Relaxed structures: MoSn2S6

In MoSn2S6, every S atom was replaced by Se or Te. Each began in the structure of MoSn2S6, and the atoms and the lattice relaxed within its symmetry.

MoSn2Se6 (R-3), held on the lattice of MoSn2S6, relaxed in rev-vdW-DF2 (VASP):
{"group": "R-3", "cell": {"a": 6.397, "c": 16.457}, "sites": [["Mo", "3a", 0, 0, 0], ["Se", "18f", 0.0023, 0.3104, 0.0943], ["Sn", "6c", 0, 0, 0.3322]]}
